Relaxed structures: ScNbGe

In ScNbGe, every Ge atom was replaced by Ga or Sn. Each began in the structure of ScNbGe, and the atoms and the lattice relaxed within its symmetry.

ScNbGe (P4/nmm), relaxed in r2SCAN+D3(BJ) (our DFT code):
{"group": "P4/nmm", "origin": 2, "cell": {"a": 3.899, "c": 7.373}, "sites": [["Ge", "2c", 0.25, 0.25, 0.2668], ["Nb", "2a", 0.25, 0.75, 0], ["Sc", "2c", 0.25, 0.25, 0.6486]]}

ScNbGe (P4/nmm), relaxed in OFR2 (VASP):
{"group": "P4/nmm", "origin": 2, "cell": {"a": 3.898, "c": 7.369}, "sites": [["Ge", "2c", 0.25, 0.25, 0.2663], ["Nb", "2a", 0.25, 0.75, 0], ["Sc", "2c", 0.25, 0.25, 0.649]]}

ScNbGe (P4/nmm), relaxed in HSE06 (our DFT code):
{"group": "P4/nmm", "origin": 2, "cell": {"a": 3.924, "c": 7.376}, "sites": [["Ge", "2c", 0.25, 0.25, 0.2641], ["Nb", "2a", 0.25, 0.75, 0], ["Sc", "2c", 0.25, 0.25, 0.6503]]}

ScNbGe (P4/nmm), relaxed in rev-vdW-DF2 (CP2K):
{"group": "P4/nmm", "origin": 2, "cell": {"a": 3.912, "c": 7.455}, "sites": [["Ge", "2c", 0.25, 0.25, 0.2689], ["Nb", "2a", 0.25, 0.75, 0], ["Sc", "2c", 0.25, 0.25, 0.6484]]}

ScNbGa (P4/nmm), relaxed in PBEsol (our DFT code):
{"group": "P4/nmm", "origin": 2, "cell": {"a": 3.876, "c": 7.508}, "sites": [["Ga", "2c", 0.25, 0.25, 0.2678], ["Nb", "2a", 0.25, 0.75, 0], ["Sc", "2c", 0.25, 0.25, 0.6534]]}

ScNbGa (P4/nmm), relaxed in r2SCAN+D3(BJ) (our DFT code):
{"group": "P4/nmm", "origin": 2, "cell": {"a": 3.893, "c": 7.526}, "sites": [["Ga", "2c", 0.25, 0.25, 0.2684], ["Nb", "2a", 0.25, 0.75, 0], ["Sc", "2c", 0.25, 0.25, 0.6545]]}

ScNbGa (P4/nmm), relaxed in OFR2 (VASP):
{"group": "P4/nmm", "origin": 2, "cell": {"a": 3.892, "c": 7.508}, "sites": [["Ga", "2c", 0.25, 0.25, 0.2677], ["Nb", "2a", 0.25, 0.75, 0], ["Sc", "2c", 0.25, 0.25, 0.6553]]}

ScNbGa (P4/nmm), relaxed in HSE06 (our DFT code):
{"group": "P4/nmm", "origin": 2, "cell": {"a": 3.922, "c": 7.565}, "sites": [["Ga", "2c", 0.25, 0.25, 0.2652], ["Nb", "2a", 0.25, 0.75, 0], ["Sc", "2c", 0.25, 0.25, 0.6568]]}

ScNbSn (P4/nmm), unstable to distortion according to a learned potential, relaxed in PBEsol (our DFT code):
{"group": "P4/nmm", "origin": 2, "cell": {"a": 4.047, "c": 7.687}, "sites": [["Nb", "2a", 0.25, 0.75, 0], ["Sc", "2c", 0.25, 0.25, 0.6574], ["Sn", "2c", 0.25, 0.25, 0.272]]}

ScNbSn (P4/nmm), unstable to distortion according to a learned potential, relaxed in r2SCAN+D3(BJ) (our DFT code):
{"group": "P4/nmm", "origin": 2, "cell": {"a": 4.075, "c": 7.69}, "sites": [["Nb", "2a", 0.25, 0.75, 0], ["Sc", "2c", 0.25, 0.25, 0.6589], ["Sn", "2c", 0.25, 0.25, 0.2725]]}

ScNbSn (P4/nmm), unstable to distortion according to a learned potential, relaxed in OFR2 (VASP):
{"group": "P4/nmm", "origin": 2, "cell": {"a": 4.073, "c": 7.673}, "sites": [["Nb", "2a", 0.25, 0.75, 0], ["Sc", "2c", 0.25, 0.25, 0.6595], ["Sn", "2c", 0.25, 0.25, 0.2722]]}

ScNbSn (P4/nmm), unstable to distortion according to a learned potential, relaxed in HSE06 (our DFT code):
{"group": "P4/nmm", "origin": 2, "cell": {"a": 4.095, "c": 7.695}, "sites": [["Nb", "2a", 0.25, 0.75, 0], ["Sc", "2c", 0.25, 0.25, 0.6595], ["Sn", "2c", 0.25, 0.25, 0.27]]}

ScNbSn (P4/nmm), unstable to distortion according to a learned potential, relaxed in rev-vdW-DF2 (CP2K):
{"group": "P4/nmm", "origin": 2, "cell": {"a": 4.096, "c": 7.774}, "sites": [["Nb", "2a", 0.25, 0.75, 0], ["Sc", "2c", 0.25, 0.25, 0.66], ["Sn", "2c", 0.25, 0.25, 0.2756]]}

ScNbSn (P4/nmm), held on the lattice of ScNbGe, relaxed in r2SCAN (our DFT code):
{"group": "P4/nmm", "origin": 2, "cell": {"a": 3.923, "c": 7.408}, "sites": [["Nb", "2a", 0.25, 0.75, 0], ["Sc", "2c", 0.25, 0.25, 0.6562], ["Sn", "2c", 0.25, 0.25, 0.2782]]}

ScNbSn (P4/nmm), held on the lattice of ScNbGe, relaxed in PBEsol (our DFT code):
{"group": "P4/nmm", "origin": 2, "cell": {"a": 3.875, "c": 7.378}, "sites": [["Nb", "2a", 0.25, 0.75, 0], ["Sc", "2c", 0.25, 0.25, 0.654], ["Sn", "2c", 0.25, 0.25, 0.2787]]}

ScNbSn (P4/nmm), held on the lattice of ScNbGe, relaxed in r2SCAN+D3(BJ) (our DFT code):
{"group": "P4/nmm", "origin": 2, "cell": {"a": 3.9, "c": 7.372}, "sites": [["Nb", "2a", 0.25, 0.75, 0], ["Sc", "2c", 0.25, 0.25, 0.6558], ["Sn", "2c", 0.25, 0.25, 0.2789]]}

ScNbSn (P4/nmm), held on the lattice of ScNbGe, relaxed in OFR2 (VASP):
{"group": "P4/nmm", "origin": 2, "cell": {"a": 3.899, "c": 7.368}, "sites": [["Nb", "2a", 0.25, 0.75, 0], ["Sc", "2c", 0.25, 0.25, 0.656], ["Sn", "2c", 0.25, 0.25, 0.2785]]}

ScNbSn (P4/nmm), held on the lattice of ScNbGe, relaxed in HSE06 (our DFT code):
{"group": "P4/nmm", "origin": 2, "cell": {"a": 3.924, "c": 7.376}, "sites": [["Nb", "2a", 0.25, 0.75, 0], ["Sc", "2c", 0.25, 0.25, 0.657], ["Sn", "2c", 0.25, 0.25, 0.2767]]}

ScNbSn (P4/nmm), held on the lattice of ScNbGe, relaxed in rev-vdW-DF2 (CP2K):
{"group": "P4/nmm", "origin": 2, "cell": {"a": 3.912, "c": 7.454}, "sites": [["Nb", "2a", 0.25, 0.75, 0], ["Sc", "2c", 0.25, 0.25, 0.6566], ["Sn", "2c", 0.25, 0.25, 0.2817]]}
